Relaxed structures: LaRu4P12

One point defect at a time was put into LaRu4P12: Ru-on-P antisite; Ru interstitial; Xe interstitial. The perfect cell has 34 atoms. Its lattice was held, and the atoms relaxed.

LaRu4P12 (Im-3), relaxed in r2SCAN:
{"group": "Im-3", "cell": {"a": 8.084}, "sites": [["La", "2a", 0, 0, 0], ["P", "24g", 0, 0.1439, 0.3583], ["Ru", "8c", 0.25, 0.25, 0.25]]}

A neutral Ru-on-P antisite in LaRu4P12 (Im-3), 34-atom cell, relaxed in r2SCAN:
34
Lattice="0 8.0845 0 8.0845 0 0 0 0 -8.0845" pbc="T T T"
P 0.012 2.904 -6.906
P 2.906 4.039 -6.933
P 5.211 4.036 -6.939
P 0.023 5.19 -6.937
Ru 6.057 2.002 -6.079
Ru 6.086 6.048 -6.068
Ru 2.035 6.068 -6.078
Ru 2.044 2.009 -6.028
P 4.057 1.134 -5.218
P 4.056 6.924 -5.213
P 1.163 8.074 -5.19
P 6.93 8.074 -5.2
P 6.776 2.865 -4.042
Ru 0.927 2.975 -4.042
La 4.09 4.097 -4.042
P 1.181 5.208 -4.042
P 6.93 5.23 -4.042
P 4.057 1.134 -2.866
P 4.056 6.924 -2.871
P 1.163 8.074 -2.894
P 6.93 8.074 -2.884
Ru 2.044 2.009 -2.056
Ru 6.057 2.002 -2.006
Ru 6.086 6.048 -2.017
Ru 2.035 6.068 -2.006
P 0.012 2.904 -1.179
P 2.906 4.039 -1.151
P 5.211 4.036 -1.145
P 0.023 5.19 -1.148
La 0.007 0.011 0
P 5.186 1.145 0
P 2.883 1.176 0
P 2.893 6.928 0
P 5.191 6.923 0

A neutral Ru-on-P antisite in LaRu4P12 (Im-3), 34-atom cell, relaxed in PBEsol:
34
Lattice="0 8.0291 0 8.0291 0 0 0 0 -8.0291" pbc="T T T"
P 0.011 2.88 -6.853
P 2.877 4.009 -6.882
P 5.185 4.009 -6.886
P 0.023 5.16 -6.879
Ru 2.028 1.998 -5.99
Ru 6.019 1.991 -6.038
Ru 2.022 6.023 -6.035
Ru 6.043 6.009 -6.028
P 4.03 1.13 -5.189
P 4.029 6.87 -5.188
P 1.166 8.015 -5.159
P 6.874 8.021 -5.169
Ru 0.928 2.935 -4.015
P 6.726 2.852 -4.015
La 4.06 4.067 -4.015
P 1.166 5.17 -4.015
P 6.878 5.214 -4.015
P 1.166 8.015 -2.87
P 6.874 8.021 -2.86
P 4.03 1.13 -2.84
P 4.029 6.87 -2.841
Ru 2.028 1.998 -2.039
Ru 6.019 1.991 -1.991
Ru 2.022 6.023 -1.994
Ru 6.043 6.009 -2.001
P 0.011 2.88 -1.176
P 2.877 4.009 -1.148
P 5.185 4.009 -1.143
P 0.023 5.16 -1.15
La 0.006 0.007 0
P 5.154 1.147 0
P 2.857 1.178 0
P 2.869 6.872 0
P 5.16 6.867 0

A neutral Ru interstitial in LaRu4P12 (Im-3), 34-atom cell, relaxed in r2SCAN:
{"group": "Pmm2", "cell": {"a": 8.084, "b": 8.084, "c": 8.084}, "sites": [["La", "1a", 0, 0, 0.9905], ["La", "1d", 0.5, 0.5, 0.5203], ["P", "2e", 0.3122, 0, 0.1196], ["P", "2e", 0.3576, 0, 0.8545], ["P", "2f", 0.1405, 0.5, 0.6493], ["P", "2f", 0.1426, 0.5, 0.3583], ["P", "2g", 0, 0.1414, 0.3619], ["P", "2g", 0, 0.1438, 0.6471], ["P", "2h", 0.5, 0.3562, 0.8646], ["P", "2h", 0.5, 0.3601, 0.1442], ["P", "4i", 0.1415, 0.3591, 0.0057], ["P", "4i", 0.3596, 0.1828, 0.5089], ["Ru", "1c", 0.5, 0, 0.3339], ["Ru", "4i", 0.2479, 0.2517, 0.7552], ["Ru", "4i", 0.2527, 0.2514, 0.2546]]}

A neutral Ru interstitial in LaRu4P12 (Im-3), 34-atom cell, relaxed in PBEsol:
{"group": "Pmm2", "cell": {"a": 8.029, "b": 8.029, "c": 8.029}, "sites": [["La", "1a", 0, 0, 0.9882], ["La", "1d", 0.5, 0.5, 0.5198], ["P", "2e", 0.3126, 0, 0.1189], ["P", "2e", 0.3571, 0, 0.8517], ["P", "2f", 0.1413, 0.5, 0.6507], ["P", "2f", 0.1437, 0.5, 0.3577], ["P", "2g", 0, 0.1425, 0.3604], ["P", "2g", 0, 0.1452, 0.6474], ["P", "2h", 0.5, 0.3549, 0.8639], ["P", "2h", 0.5, 0.359, 0.1452], ["P", "4i", 0.1428, 0.3584, 0.0064], ["P", "4i", 0.3582, 0.1814, 0.51], ["Ru", "1c", 0.5, 0, 0.3318], ["Ru", "4i", 0.2476, 0.2518, 0.7563], ["Ru", "4i", 0.2529, 0.2508, 0.2547]]}

A neutral Xe interstitial in LaRu4P12 (Im-3), 34-atom cell, relaxed in r2SCAN:
{"group": "Pmm2", "cell": {"a": 8.084, "b": 8.084, "c": 8.084}, "sites": [["La", "1b", 0, 0.5, 0.9703], ["La", "1c", 0.5, 0, 0.57], ["P", "2e", 0.1389, 0, 0.3672], ["P", "2e", 0.14, 0, 0.6494], ["P", "2f", 0.3031, 0.5, 0.1222], ["P", "2f", 0.3501, 0.5, 0.8491], ["P", "2g", 0, 0.3551, 0.6371], ["P", "2g", 0, 0.3577, 0.3545], ["P", "2h", 0.5, 0.1723, 0.8686], ["P", "2h", 0.5, 0.3072, 0.1081], ["P", "4i", 0.1413, 0.1414, 0], ["P", "4i", 0.3577, 0.3558, 0.5008], ["Ru", "4i", 0.246, 0.2476, 0.2533], ["Ru", "4i", 0.2482, 0.2508, 0.7495], ["Xe", "1c", 0.5, 0, 0.2163]]}

A neutral Xe interstitial in LaRu4P12 (Im-3), 34-atom cell, relaxed in PBEsol:
{"group": "Pmm2", "cell": {"a": 8.029, "b": 8.029, "c": 8.029}, "sites": [["La", "1b", 0, 0.5, 0.9684], ["La", "1c", 0.5, 0, 0.5626], ["P", "2e", 0.1401, 0, 0.3671], ["P", "2e", 0.1407, 0, 0.6515], ["P", "2f", 0.2997, 0.5, 0.1262], ["P", "2f", 0.351, 0.5, 0.8501], ["P", "2g", 0, 0.3537, 0.638], ["P", "2g", 0, 0.3563, 0.3541], ["P", "2h", 0.5, 0.1666, 0.8661], ["P", "2h", 0.5, 0.3087, 0.1051], ["P", "4i", 0.1425, 0.1422, 0.0004], ["P", "4i", 0.3568, 0.3551, 0.5018], ["Ru", "4i", 0.2467, 0.2468, 0.2539], ["Ru", "4i", 0.2482, 0.2505, 0.7501], ["Xe", "1c", 0.5, 0, 0.2106]]}
